Relaxed structures: TlBr

In TlBr, every Tl atom was replaced by K, Rb or In. Each began in the structure of TlBr, and the atoms and the lattice relaxed within its symmetry.

TlBr (Pm-3m), unstable to distortion according to a learned potential, relaxed in PBE (GPAW):
{"group": "Pm-3m", "cell": {"a": 4.045}, "sites": [["Br", "1b", 0.5, 0.5, 0.5], ["Tl", "1a", 0, 0, 0]]}

TlBr (Pm-3m), unstable to distortion according to a learned potential, relaxed in optB88-vdW (SIESTA):
{"group": "Pm-3m", "cell": {"a": 4.009}, "sites": [["Br", "1b", 0.5, 0.5, 0.5], ["Tl", "1a", 0, 0, 0]]}

KBr (Pm-3m), relaxed in PBE (GPAW):
{"group": "Pm-3m", "cell": {"a": 4.035}, "sites": [["Br", "1b", 0.5, 0.5, 0.5], ["K", "1a", 0, 0, 0]]}

KBr (Pm-3m), relaxed in optB88-vdW (SIESTA):
{"group": "Pm-3m", "cell": {"a": 3.955}, "sites": [["Br", "1b", 0.5, 0.5, 0.5], ["K", "1a", 0, 0, 0]]}

RbBr (Pm-3m), relaxed in PBE (GPAW):
{"group": "Pm-3m", "cell": {"a": 4.198}, "sites": [["Br", "1b", 0.5, 0.5, 0.5], ["Rb", "1a", 0, 0, 0]]}

RbBr (Pm-3m), relaxed in optB88-vdW (SIESTA):
{"group": "Pm-3m", "cell": {"a": 4.101}, "sites": [["Br", "1b", 0.5, 0.5, 0.5], ["Rb", "1a", 0, 0, 0]]}

InBr (Pm-3m), unstable to distortion according to a learned potential, relaxed in PBE (GPAW):
{"group": "Pm-3m", "cell": {"a": 3.997}, "sites": [["Br", "1b", 0.5, 0.5, 0.5], ["In", "1a", 0, 0, 0]]}

InBr (Pm-3m), unstable to distortion according to a learned potential, relaxed in optB88-vdW (SIESTA):
{"group": "Pm-3m", "cell": {"a": 3.992}, "sites": [["Br", "1b", 0.5, 0.5, 0.5], ["In", "1a", 0, 0, 0]]}

KBr (Pm-3m), held on the lattice of TlBr, relaxed in PBE (GPAW):
{"group": "Pm-3m", "cell": {"a": 4.045}, "sites": [["Br", "1b", 0.5, 0.5, 0.5], ["K", "1a", 0, 0, 0]]}

KBr (Pm-3m), held on the lattice of TlBr, relaxed in PBEsol (VASP):
{"group": "Pm-3m", "cell": {"a": 3.913}, "sites": [["Br", "1b", 0.5, 0.5, 0.5], ["K", "1a", 0, 0, 0]]}

KBr (Pm-3m), held on the lattice of TlBr, relaxed in r2SCAN (VASP):
{"group": "Pm-3m", "cell": {"a": 3.996}, "sites": [["Br", "1b", 0.5, 0.5, 0.5], ["K", "1a", 0, 0, 0]]}

KBr (Pm-3m), held on the lattice of TlBr, relaxed in optB88-vdW (SIESTA):
{"group": "Pm-3m", "cell": {"a": 4.009}, "sites": [["Br", "1b", 0.5, 0.5, 0.5], ["K", "1a", 0, 0, 0]]}
